Relaxed structures: Nb2Ti3C5

In Nb2Ti3C5, one C atom in 20 (site 2 of 3) was replaced by N or Ge. All runs used one cell of 40 atoms, in which the atoms and the lattice relaxed.

N substituting for C (site 2 of 3) in Nb2Ti3C5 (R-3m), 1 in 20, relaxed in r2SCAN:
{"group": "R3m", "cell": {"a": 6.213, "c": 37.943}, "sites": [["C", "3a", 0, 0, 0.1012], ["C", "3a", 0, 0, 0.5001], ["C", "3a", 0, 0, 0.699], ["C", "3a", 0, 0, 0.8991], ["C", "9b", 0, 0.5, 0.5], ["C", "9b", 0.0005, 0.5003, 0.8988], ["C", "9b", 0.1667, 0.3334, 0.4346], ["C", "9b", 0.1669, 0.3337, 0.6339], ["C", "9b", 0.167, 0.3341, 0.0326], ["N", "3a", 0, 0, 0.3009], ["Nb", "3a", 0, 0, 0.4003], ["Nb", "3a", 0, 0, 0.5997], ["Nb", "9b", 0.0003, 0.5002, 0.4003], ["Nb", "9b", 0.002, 0.501, 0.5995], ["Ti", "3a", 0, 0, 0.1992], ["Ti", "3a", 0, 0, 0.801], ["Ti", "3a", 0, 0, 0.9999], ["Ti", "9b", 0, 0.5, 0.8009], ["Ti", "9b", 0.1667, 0.3334, 0.5325], ["Ti", "9b", 0.1669, 0.3337, 0.3335]]}

N substituting for C (site 2 of 3) in Nb2Ti3C5 (R-3m), 1 in 20, relaxed in PBEsol:
{"group": "R3m", "cell": {"a": 6.167, "c": 37.648}, "sites": [["C", "3a", 0, 0, 0.0001], ["C", "3a", 0, 0, 0.199], ["C", "3a", 0, 0, 0.3989], ["C", "3a", 0, 0, 0.6014], ["C", "9b", 0, 0.5, 0], ["C", "9b", 0.0004, 0.5002, 0.3987], ["C", "9b", 0.1667, 0.3334, 0.9347], ["C", "9b", 0.1669, 0.3337, 0.134], ["C", "9b", 0.167, 0.3339, 0.5325], ["N", "3a", 0, 0, 0.8009], ["Nb", "3a", 0, 0, 0.0997], ["Nb", "3a", 0, 0, 0.9004], ["Nb", "9b", 0.0004, 0.5002, 0.9004], ["Nb", "9b", 0.0014, 0.5007, 0.0995], ["Ti", "3a", 0, 0, 0.301], ["Ti", "3a", 0, 0, 0.4999], ["Ti", "3a", 0, 0, 0.6991], ["Ti", "9b", 0.0001, 0.5001, 0.5], ["Ti", "9b", 0.1667, 0.3334, 0.6343], ["Ti", "9b", 0.1668, 0.3336, 0.0325]]}

Ge substituting for C (site 2 of 3) in Nb2Ti3C5 (R-3m), 1 in 20, relaxed in r2SCAN:
{"group": "R3m", "cell": {"a": 6.277, "c": 38.369}, "sites": [["C", "3a", 0, 0, 0.1019], ["C", "3a", 0, 0, 0.4996], ["C", "3a", 0, 0, 0.7018], ["C", "3a", 0, 0, 0.8962], ["C", "9b", 0.0008, 0.5004, 0.3003], ["C", "9b", 0.001, 0.5005, 0.1016], ["C", "9b", 0.0015, 0.5007, 0.7004], ["C", "9b", 0.167, 0.334, 0.8327], ["C", "9b", 0.1673, 0.3346, 0.2311], ["Ge", "3a", 0, 0, 0.3025], ["Nb", "3a", 0, 0, 0.4013], ["Nb", "3a", 0, 0, 0.6001], ["Nb", "9b", 0.0158, 0.5079, 0.596], ["Nb", "9b", 0.1685, 0.337, 0.7349], ["Ti", "3a", 0, 0, 0.1981], ["Ti", "3a", 0, 0, 0.8011], ["Ti", "3a", 0, 0, 0.9997], ["Ti", "9b", 0.0003, 0.5002, 0.8009], ["Ti", "9b", 0.0042, 0.5021, 0.1979], ["Ti", "9b", 0.1789, 0.3577, 0.3367]]}

Ge substituting for C (site 2 of 3) in Nb2Ti3C5 (R-3m), 1 in 20, relaxed in PBEsol:
{"group": "R3m", "cell": {"a": 6.23, "c": 38.061}, "sites": [["C", "3a", 0, 0, 0.1041], ["C", "3a", 0, 0, 0.298], ["C", "3a", 0, 0, 0.5005], ["C", "3a", 0, 0, 0.8979], ["C", "9b", 0.0007, 0.5004, 0.5006], ["C", "9b", 0.0013, 0.5007, 0.1024], ["C", "9b", 0.1669, 0.3339, 0.033], ["C", "9b", 0.1671, 0.3342, 0.2316], ["C", "9b", 0.1673, 0.3346, 0.633], ["Ge", "3a", 0, 0, 0.6974], ["Nb", "3a", 0, 0, 0.4001], ["Nb", "3a", 0, 0, 0.5987], ["Nb", "9b", 0.0036, 0.5018, 0.5983], ["Nb", "9b", 0.1748, 0.3496, 0.7374], ["Ti", "3a", 0, 0, 0.0002], ["Ti", "3a", 0, 0, 0.199], ["Ti", "3a", 0, 0, 0.8019], ["Ti", "9b", 0.0253, 0.5127, 0.9965], ["Ti", "9b", 0.1668, 0.3336, 0.5324], ["Ti", "9b", 0.1687, 0.3374, 0.1355]]}
